Relaxed structures: La2PtPd

Films of La2PtPd with (11-20) faces were cut to different thicknesses. Each has the bulk's composition, and bare surfaces. Indices refer to the conventional cell of the ordered crystal (R-3m). On the cubic axes of the simpler crystal in which Pd and Pt aren't told apart, (11-20) is of the type {110}. The in-plane lattice was held at the bulk's, and all atoms relaxed.

La2PtPd (R-3m), relaxed in PBEsol:
{"group": "R-3m", "cell": {"a": 4.195, "c": 20.552}, "sites": [["La", "6c", 0, 0, 0.2483], ["Pd", "3a", 0, 0, 0], ["Pt", "3b", 0, 0, 0.5]]}

The (11-20) surface of La2PtPd (R-3m), 4.2 Å film, relaxed in r2SCAN:
8
Lattice="7.3701 0.0009 0 -2.456 6.9465 0 0 0 15.0977" pbc="T T F"
Pt 3.685 0 6.548
Pd -1.228 3.473 6.494
La 1.256 1.723 6.727
La 3.658 5.225 6.727
La 4.886 1.751 8.371
La 0.028 5.196 8.371
Pt 2.457 3.474 8.55
Pd 0 0 8.604

The (11-20) surface of La2PtPd (R-3m), 4.2 Å film, relaxed in PBEsol:
8
Lattice="7.2661 0.0001 0 -2.4221 6.8505 0 0 0 15.0977" pbc="T T F"
Pt 3.633 0 6.547
Pd -1.211 3.425 6.514
La 1.238 1.705 6.718
La 3.606 5.146 6.718
La 4.817 1.72 8.38
La 0.027 5.13 8.38
Pd 0 0 8.583
Pt 2.422 3.425 8.551

The (11-20) surface of La2PtPd (R-3m), 6.3 Å film, relaxed in r2SCAN:
12
Lattice="7.3701 0.0009 0 -2.456 6.9465 0 0 0 17.1953" pbc="T T F"
Pt 3.685 0 6.526
Pd -1.228 3.473 6.509
La 1.289 1.705 6.636
La 3.625 5.243 6.636
Pd 0 0 8.598
La 4.856 1.761 8.598
Pt 2.457 3.474 8.598
La 0.058 5.186 8.598
La 1.289 1.705 10.559
La 3.625 5.243 10.559
Pt 3.685 0 10.669
Pd -1.228 3.473 10.687

The (11-20) surface of La2PtPd (R-3m), 6.3 Å film, relaxed in PBEsol:
12
Lattice="7.2661 0.0001 0 -2.4221 6.8505 0 0 0 17.1953" pbc="T T F"
Pt 3.633 0 6.544
La 1.268 1.689 6.649
Pd -1.211 3.425 6.555
La 3.576 5.162 6.649
Pd 0 0 8.598
La 4.805 1.708 8.598
Pt 2.422 3.425 8.598
La 0.039 5.142 8.598
La 1.268 1.689 10.546
La 3.576 5.162 10.546
Pd -1.211 3.425 10.64
Pt 3.633 0 10.652

The (11-20) surface of La2PtPd (R-3m), 8.4 Å film, relaxed in r2SCAN:
16
Lattice="7.3701 0.0009 0 -2.456 6.9465 0 0 0 19.293" pbc="T T F"
Pt 3.685 0 6.416
Pd -1.228 3.473 6.422
La 1.264 1.721 6.74
La 3.65 5.226 6.74
La 4.866 1.719 8.39
La 0.048 5.228 8.39
Pt 2.457 3.474 8.632
Pd 0 0 8.682
Pd -1.228 3.473 10.611
Pt 3.685 0 10.661
La 1.276 1.755 10.903
La 3.638 5.193 10.903
La 4.878 1.753 12.553
La 0.036 5.194 12.553
Pd 0 0 12.871
Pt 2.457 3.474 12.877

The (11-20) surface of La2PtPd (R-3m), 8.4 Å film, relaxed in PBEsol:
16
Lattice="7.2661 0.0001 0 -2.4221 6.8505 0 0 0 19.293" pbc="T T F"
Pt 3.633 0 6.461
Pd -1.211 3.425 6.479
La 1.247 1.697 6.761
La 3.597 5.154 6.761
La 4.803 1.694 8.421
La 0.041 5.156 8.421
Pd 0 0 8.699
Pt 2.422 3.425 8.656
Pt 3.633 0 10.637
Pd -1.211 3.425 10.594
La 1.252 1.731 10.872
La 3.592 5.119 10.872
La 4.808 1.729 12.532
La 0.036 5.122 12.532
Pd 0 0 12.814
Pt 2.422 3.425 12.832
